Crystal record: Ta5WTiC7 (R3m)

The starting structure is that of TaC (Fm-3m), with 1/7 of the Ta replaced by W and 1/7 of the Ta replaced by Ti in one ordered arrangement.

Our DFT code relaxed the cell in r2SCAN, with our DFT code's soft PAW datasets, plane waves to 500 eV, Gaussian smearing of 0.1 eV. A copy was also relaxed with PBEsol (our DFT code), the machine-learned potential MACE-MPA-0 and the hybrid HSE06 (our DFT code).

Computing times, on virtual CPUs of a shared AMD EPYC server
Method | k-points | One run
r2SCAN (our DFT code) | 11×11×11 | 77 s on 4 CPUs
r2SCAN (VASP) | 11×11×11 | not given
PBEsol (our DFT code) | 11×11×11 | 1.9 min on 2 CPUs
SCAN+rVV10 (VASP) | 11×11×11 | not given
r2SCAN+D3(BJ)-ATM (our DFT code) | 11×11×11 | 98 s on 2 CPUs
HSE06 (our DFT code) | 10×10×10 | 91 s on 16 CPUs
HSEsol (our DFT code) | 10×10×10 | 1.8 min on 16 CPUs
MACE-MPA-0 | n/a | under 1 s on 1 CPU
One run is the wall time to compute the 14-atom cell from scratch, at fixed geometry with those k-points, plus any analysis of its bands, orbitals and charges, which differs between methods.

The formation energy's elemental references include diamond-cubic C. HSE06 tends to make a metal's bands too wide and its moments too large, so a GGA is often nearer to measurement. The density of states is a broadened average over interpolated bands, and can be 20% or more from the value at the Fermi level itself. The k-mesh alone can make changes of about 3% in the density of states, so its trend here is hardly resolved.

The crystal is trigonal (R3m). Its primitive cell in extended XYZ format, in Å:
14
Lattice="1.5676 2.7151 0 -1.5676 2.7151 0 0 -1.8101 17.88" pbc="T T T"
C 0 1.81 16.551
C 0 3.62 14.043
C 0 0 11.486
C 0 1.81 8.995
C 0 3.62 6.427
C 0 0 3.831
C 0 1.81 1.242
Ti 0 0 15.31
Ta 0 3.62 17.821
Ta 0 1.81 12.782
Ta 0 0 7.714
Ta 0 1.81 5.118
Ta 0 3.62 2.538
W 0 3.62 10.244

At 0 K, PBEsol finds no imaginary vibration at the zone centre, though MACE-MPA-0 finds it unstable, with imaginary vibration in a supercell of 56 atoms (down to 75i cm⁻¹).

Property | Method and value
Formation energy (eV/atom) | r2SCAN gives −0.664, PBEsol gives −0.613, MACE-MPA-0 gives −0.572, HSE06 gives −0.652
Bulk modulus (GPa) | PBEsol gives 337
Density of states within 0.4 eV of E_F (states/eV per atom) | r2SCAN gives 0.32, PBEsol gives 0.33, HSE06 gives 0.27
Shear modulus (GPa) | PBEsol gives 224